Relaxed structures: Ba3Rh2BiO9

One point defect at a time was put into Ba3Rh2BiO9: O vacancy (next to 1 Rh); Rh vacancy; C interstitial. The perfect cell has 30 atoms. Its lattice was held, and the atoms relaxed.

A neutral O vacancy (next to 1 Rh) in Ba3Rh2BiO9 (P-3m1), 30-atom cell, spin-polarized, relaxed in r2SCAN:
29
Lattice="5.8538 0 0 -2.9269 5.0695 0 0 0 14.4136" pbc="T T T"
O 1.576 2.47 0.001
O -1.347 2.459 0.064
O 0.124 5.007 0.064
Rh 2.998 1.649 1.135
Ba 0.112 3.315 2.222
O 1.628 0.842 2.335
O 3.012 3.238 2.335
O 4.434 0.82 2.43
Bi -2.885 5.045 3.625
Ba 2.932 1.687 4.764
O 0.004 1.794 4.95
O 1.375 4.169 4.95
Rh -0.033 3.399 6.136
O 2.656 0.129 6.962
O 4.143 2.704 6.962
Ba 5.743 0.064 7.272
O 1.224 2.673 7.465
Rh 2.882 1.716 8.231
O 4.317 0.887 9.362
O 1.599 0.861 9.499
O 2.981 3.254 9.499
Ba -0.039 3.402 9.646
Bi 5.85 0.002 10.77
Ba 2.927 1.69 12.081
O -0.024 1.822 12.099
O 1.337 4.179 12.099
O -1.403 4.19 12.201
Rh 0.016 3.37 13.3
Ba -2.872 5.038 14.399

A neutral O vacancy (next to 1 Rh) in Ba3Rh2BiO9 (P-3m1), 30-atom cell, spin-polarized, relaxed in PBEsol:
29
Lattice="5.8141 0 0 -2.907 5.0351 0 0 0 14.3453" pbc="T T T"
O -1.306 2.415 0.094
O 0.163 4.959 0.094
Rh 2.974 1.64 1.121
Ba 0.109 3.294 2.202
O 1.591 0.854 2.293
O 2.963 3.23 2.293
O 4.342 0.85 2.45
Bi -2.873 5.015 3.609
Ba 2.917 1.673 4.738
O 0.04 1.761 4.961
O 1.402 4.12 4.961
Rh -0.028 3.373 6.119
O 2.627 0.139 6.904
O 4.1 2.691 6.904
Ba 5.719 0.055 7.238
O 1.222 2.651 7.476
Rh 2.857 1.708 8.171
O 4.292 0.879 9.284
O 1.609 0.84 9.454
O 2.985 3.221 9.454
Ba -0.039 3.379 9.616
Bi 5.805 0.005 10.716
Ba 2.904 1.68 12.02
O -0.047 1.819 12.03
O 1.309 4.166 12.03
O -1.41 4.171 12.186
Rh 0.015 3.348 13.246
O 1.584 2.442 14.279
Ba -2.865 5.011 14.326

A neutral Rh vacancy in Ba3Rh2BiO9 (P-3m1), 30-atom cell, spin-polarized, relaxed in r2SCAN:
29
Lattice="5.8538 0 0 -2.9269 5.0695 0 0 0 14.4136" pbc="T T T"
Ba 5.843 0.012 0.019
O 1.446 2.477 0.017
O -0.034 5.062 0.078
Rh 2.911 1.691 1.104
O 4.332 0.934 2.25
O 2.925 3.347 2.193
O 1.545 0.921 2.311
Ba -0.014 3.384 2.599
Bi 5.839 0.001 3.588
O -0.015 1.675 4.696
O -1.499 4.201 4.678
O 1.439 4.227 4.656
Ba 2.912 1.691 4.894
Ba 5.842 0.008 7.013
O 2.914 0.142 7.363
O 1.573 2.506 7.385
O 4.28 2.482 7.415
Rh 2.909 1.693 8.347
Ba -0.019 3.382 9.434
O 1.492 0.873 9.566
O 4.251 0.854 9.633
O 2.899 3.245 9.671
Bi 5.832 0.001 10.793
Ba 2.908 1.694 12.036
O -0.002 1.866 12.139
O -1.344 4.227 12.209
O 1.379 4.203 12.271
Rh -0.017 3.384 13.339
O 4.323 2.489 14.37

A neutral Rh vacancy in Ba3Rh2BiO9 (P-3m1), 30-atom cell, spin-polarized, relaxed in PBEsol:
29
Lattice="5.8141 0 0 -2.907 5.0351 0 0 0 14.3453" pbc="T T T"
Ba -0.009 0.032 0.023
O -0.033 4.9 0.234
Rh 2.894 1.657 1.089
O 2.908 3.388 2.04
O 4.297 1.018 2.305
O 1.555 1.005 2.37
Ba -0.008 3.342 2.605
Bi 2.898 5.006 3.568
O 1.424 4.14 4.629
O 0 1.623 4.726
O -1.478 4.103 4.652
Ba 2.901 1.653 4.893
Ba 0.005 0.003 6.971
O 2.92 0.162 7.279
O 1.583 2.54 7.338
O 4.277 2.499 7.404
Rh 2.895 1.689 8.308
O 1.427 0.829 9.422
Ba -0.011 3.367 9.354
O 4.156 0.811 9.613
O 2.846 3.172 9.691
Bi 5.792 0.013 10.756
O 0 1.98 11.927
Ba 2.886 1.701 11.974
O -1.351 4.302 12.233
O 1.37 4.284 12.294
Rh -0.015 3.362 13.286
O 4.303 2.357 14.218
O 1.429 2.344 14.279

A neutral C interstitial in Ba3Rh2BiO9 (P-3m1), 30-atom cell, spin-polarized, relaxed in r2SCAN:
31
Lattice="5.8538 0 0 -2.9269 5.0695 0 0 0 14.4136" pbc="T T T"
Rh 2.935 1.707 0.061
O 1.284 2.573 0.114
O -1.343 2.703 0.114
O 0.083 4.913 0.114
C 2.935 1.707 2.228
O 1.835 1.009 2.454
O 4.089 1.103 2.454
O 2.88 3.008 2.454
Ba 0.008 3.397 2.49
Bi 0.008 0.017 3.817
O 0.127 1.791 4.937
O -1.443 4.096 4.937
O 1.339 4.303 4.937
Ba 2.935 1.707 5.156
Rh 0.008 3.397 6.14
O -1.347 2.421 7.226
O 1.53 2.711 7.226
O -0.16 5.058 7.226
Ba 0.008 0.017 7.308
Rh 2.935 1.707 8.301
O 4.24 0.813 9.453
O 1.507 1.023 9.453
O 3.056 3.285 9.453
Ba 0.008 3.397 9.489
Bi 0.008 0.017 10.804
Ba 2.935 1.707 11.615
O -0.102 1.759 12.118
O 1.481 4.12 12.118
O -1.355 4.31 12.118
Rh 0.008 3.397 13.233
Ba 0.008 0.017 14.284

A neutral C interstitial in Ba3Rh2BiO9 (P-3m1), 30-atom cell, spin-polarized, relaxed in PBEsol:
31
Lattice="5.8141 0 0 -2.907 5.0351 0 0 0 14.3453" pbc="T T T"
Rh 2.915 1.695 0.052
O 1.249 2.533 0.127
O -1.341 2.719 0.127
O 0.115 4.869 0.127
C 2.915 1.695 2.188
O 1.822 0.976 2.439
O 4.084 1.108 2.439
O 2.839 3.001 2.439
Ba 0.008 3.374 2.485
Bi 0.008 0.017 3.788
O 0.173 1.793 4.918
O -1.444 4.02 4.918
O 1.294 4.308 4.918
Ba 2.915 1.695 5.124
Rh 0.008 3.374 6.113
O -1.305 2.345 7.192
O 1.555 2.751 7.192
O -0.227 5.025 7.192
Ba 0.008 0.017 7.267
Rh 2.915 1.695 8.251
O 4.192 0.774 9.404
O 1.478 1.05 9.404
O 3.074 3.262 9.404
Ba 0.008 3.374 9.424
Bi 0.008 0.017 10.747
Ba 2.915 1.695 11.556
O -0.15 1.754 12.079
O 1.489 4.046 12.079
O -1.316 4.32 12.079
Rh 0.008 3.374 13.188
Ba 0.008 0.017 14.209
